Relaxed structures: Ga3Al2N5

One point defect at a time was put into Ga3Al2N5: Al vacancy (site 2 of 2); Ga vacancy (site 2 of 3). The perfect cell has 40 atoms. Its lattice was held, and the atoms relaxed.

Ga3Al2N5 (R3m), relaxed in r2SCAN (VASP):
{"group": "R3m", "cell": {"a": 3.147, "c": 38.564}, "sites": [["Al", "3a", 0, 0, 0.0009], ["Al", "3a", 0, 0, 0.3991], ["Ga", "3a", 0, 0, 0.2], ["Ga", "3a", 0, 0, 0.6011], ["Ga", "3a", 0, 0, 0.7988], ["N", "3a", 0, 0, 0.1495], ["N", "3a", 0, 0, 0.35], ["N", "3a", 0, 0, 0.5506], ["N", "3a", 0, 0, 0.7479], ["N", "3a", 0, 0, 0.9521]]}

A neutral Al vacancy (site 2 of 2) in Ga3Al2N5 (R3m), 40-atom cell, spin-polarized, relaxed in r2SCAN (VASP):
{"group": "R3m", "cell": {"a": 6.294, "c": 38.564}, "sites": [["Al", "3a", 0, 0, 0.9988], ["Al", "9b", 0.0072, 0.5036, 0.9995], ["Al", "9b", 0.1692, 0.3384, 0.9345], ["Ga", "3a", 0, 0, 0.2013], ["Ga", "3a", 0, 0, 0.3996], ["Ga", "3a", 0, 0, 0.7991], ["Ga", "9b", 0.0009, 0.5004, 0.8001], ["Ga", "9b", 0.1673, 0.3346, 0.7321], ["Ga", "9b", 0.1677, 0.3354, 0.534], ["N", "3a", 0, 0, 0.0475], ["N", "3a", 0, 0, 0.2523], ["N", "3a", 0, 0, 0.4497], ["N", "3a", 0, 0, 0.6571], ["N", "3a", 0, 0, 0.8487], ["N", "9b", 0.0004, 0.5002, 0.8505], ["N", "9b", 0.001, 0.5005, 0.0483], ["N", "9b", 0.1673, 0.3347, 0.9835], ["N", "9b", 0.1674, 0.3348, 0.7824], ["N", "9b", 0.1866, 0.3733, 0.5835]]}

A neutral Al vacancy (site 2 of 2) in Ga3Al2N5 (R3m), 40-atom cell, spin-polarized, relaxed in PBEsol (Quantum ESPRESSO) (doubtful):
{"group": "R3m", "cell": {"a": 6.296, "c": 38.562}, "sites": [["Al", "3a", 0, 0, 0.0011], ["Al", "9b", 0.005, 0.5025, 0.3986], ["Al", "9b", 0.1689, 0.3378, 0.334], ["Ga", "3a", 0, 0, 0.201], ["Ga", "3a", 0, 0, 0.6005], ["Ga", "3a", 0, 0, 0.7987], ["Ga", "9b", 0.0013, 0.5006, 0.6012], ["Ga", "9b", 0.0022, 0.5011, 0.7993], ["Ga", "9b", 0.1671, 0.3342, 0.5333], ["N", "3a", 0, 0, 0.1515], ["N", "3a", 0, 0, 0.3436], ["N", "3a", 0, 0, 0.5503], ["N", "3a", 0, 0, 0.7479], ["N", "3a", 0, 0, 0.9522], ["N", "9b", 0.0012, 0.5006, 0.3497], ["N", "9b", 0.0015, 0.5008, 0.5509], ["N", "9b", 0.0415, 0.5208, 0.75], ["N", "9b", 0.1668, 0.3336, 0.4829], ["N", "9b", 0.167, 0.3341, 0.2848]]}
